Crystal record: MgY2GeN4 (I-42m)

This crystal was derived from MgAl2GeN4 (I-42m) by replacing Al by Y.

How was it computed?
The geometry is from r2SCAN (our DFT code, 500 eV cutoff) under symmetry constraints. Single-point runs followed with G0W0@HSE06 (VASP). Values from PBEsol (our DFT code) follow a separate relaxation.

Computing times, on virtual CPUs of a shared AMD EPYC server
Method | k-points | One run
r2SCAN (our DFT code) | 8×8×8 | 67 s on 1 CPU
PBEsol (our DFT code) | 8×8×8 | 28 s on 1 CPU
MS2 (GPAW) | 8×8×8 | not given
M11-L (VASP) | 8×8×8 | not given
B3LYP (VASP) | 4×4×4 | not given
HSE06 (VASP) | 4×4×4 | not given
G0W0@HSE06 (VASP) | 4×4×4 | not given
evGW@r2SCAN (VASP) | 4×4×4 | not given
RPA@r2SCAN (VASP) | n/a | not given
G0W0+BSE (VASP) | 7×7×7 | not given
One run is the wall time to compute the 8-atom cell from scratch, at fixed geometry with those k-points, plus any analysis of its bands, orbitals and charges, which differs between methods. The time of a method with +BSE in its name includes its semilocal bands and screening, but not the run whose gap it borrows. The RPA's time for a cell covers about twenty starts of its program, on the primitive cell and several k-meshes, which count as one run.

The G0W0@HSE06 gap is rough, as its basis and k-mesh aren't fully converged.

What does the calculation predict?
Band gap (eV): r2SCAN gives 1.56, G0W0@HSE06 gives 2.43, PBEsol gives 1.09
Formation energy (eV/atom): r2SCAN gives −1.056, PBEsol gives −0.965
Volume per atom (Å³): r2SCAN gives 15.01, PBEsol gives 14.87
Mean static permittivity: r2SCAN gives 11.6, PBEsol gives 12.2
Bulk modulus (GPa): PBEsol gives 118
Harmonic-mean electron mass (m_e): r2SCAN gives 0.280, PBEsol gives 0.267

In r2SCAN the gap is indirect; the valence edge is mainly N p. evGW@r2SCAN tends to overestimate gaps. The self-consistent evGW@r2SCAN in the program VASP gives a band gap of 2.23 eV. Excitons were added by the Bethe-Salpeter equation (G0W0+BSE, in VASP), on r2SCAN bands moved rigidly to the gap of G0W0@HSE06. The equation's k-mesh and limited bands can put its refractive index 5% off, or 10% near the absorption edge. Too narrow a borrowed gap puts the excitons too low by as much, and an index too high. In G0W0+BSE, the mean refractive index at 589 nm is 2.52.

What is known of its stability?
At 0 K, r2SCAN finds no imaginary vibration at the zone centre. The RPA's numerical error is about 5 meV per atom in a crystal with a clear gap and 15 in one without, or at times three times that, so it doesn't resolve smaller differences. In RPA@r2SCAN (VASP), at the r2SCAN geometry, this crystal's formation energy from the elements is −0.987 eV/atom.

Where are the atoms?
data_MgY2GeN4
_symmetry_space_group_name_H-M 'I-42m'
_symmetry_Int_Tables_number 121
_cell_length_a 5.057
_cell_length_b 5.057
_cell_length_c 9.389
_cell_angle_alpha 90
_cell_angle_beta 90
_cell_angle_gamma 90
loop_
_atom_site_label
_atom_site_fract_x
_atom_site_fract_y
_atom_site_fract_z
N1 0.2751 0.2751 0.1082
Mg1 0 0 0
Y1 0 0.5 0.25
Ge1 0 0 0.5

Y has 4 N at 2.24 Å; Mg has 4 N at 2.21 Å; Ge has 4 N at 1.90 Å.